Ti2IrPtNi2Zn2 (P-4m2)

This crystal was modelled from Ti2IrPtNi2Al2 (P-4m2) by replacing Al by Zn.

How was it computed?
The geometry is from r2SCAN (our DFT code, 500 eV cutoff) under symmetry constraints. Single-point runs followed with BLYP (VASP). Values from the hybrid HSE06 (our DFT code) and the machine-learned potential PET-OMat-S follow a separate relaxation.

Computing times, on virtual CPUs of a shared Intel Xeon server
Method | k-points | One run
r2SCAN (our DFT code) | 9×9×7 | 2.9 min on 1 CPU
BLYP (VASP) | 9×9×7 | not given
r2SCAN (our DFT code, second run) | 9×9×7 | 98 s on 1 CPU
HSE06 (our DFT code) | 7×7×6 | 2.2 min on 6 CPUs
PET-OMat-S | n/a | under 1 s on 1 CPU
PBEsol+DMFT (w2dynamics) | 8×8×6 | not given
One run is the wall time to compute the 8-atom cell from scratch, at fixed geometry with those k-points, plus any analysis of its bands, orbitals and charges, which differs between methods. DMFT's k-points and times are for primitive cells, which can have fewer atoms, and one run covers its bands and all the iterations of its loop.

A machine-learned potential finds that this structure, once disturbed, distorts and gains at least 28 meV per atom. The properties listed below are for a state with no moment on Ni. HSE06 tends to make a metal's bands too wide and its moments too large, so a GGA is often nearer to measurement. The density of states is a broadened average over interpolated bands, and can be 20% or more from the value at the Fermi level itself.

What does the calculation predict?
Method | Formation energy (eV/atom) | Volume per atom (Å³) | Density of states at E_F (states/eV per atom)
r2SCAN | −0.619 | 13.53 | 0.57
HSE06 | −0.648 | 13.55 | 0.42
PET-OMat-S | −0.574 | 13.88 | n/a
BLYP | n/a | n/a | 0.64

It has no band gap in r2SCAN, and the states at the Fermi level are mainly Ti d and Ni d. It has none in HSE06 either. Dynamical mean-field theory (PBEsol+DMFT in w2dynamics; U = 8.5 eV and J = 0.93 eV on Ni d; U = 3.7 eV and J = 0.57 eV on Ti d) describes the paramagnet at 600 K. Such results depend on U and J. The paramagnet is a Fermi liquid. It has a mass enhancement of 1.3 and no large unscreened d moment.

What is known of its stability?
At 0 K, PET-OMat-S finds it unstable, with imaginary vibration at the zone centre (down to 43i cm⁻¹).

Where are the atoms?
The crystal is tetragonal (P-4m2). Its primitive cell in fractional coordinates:
a, b, c = 4.322, 4.322, 5.794 Å; α, β, γ = 90°, 90°, 90°
Zn 0 0.5 0.7501
Zn 0.5 0 0.2499
Ti 0 0.5 0.2452
Ti 0.5 0 0.7548
Ni 0 0 0
Ni 0.5 0.5 0.5
Ir 0.5 0.5 0
Pt 0 0 0.5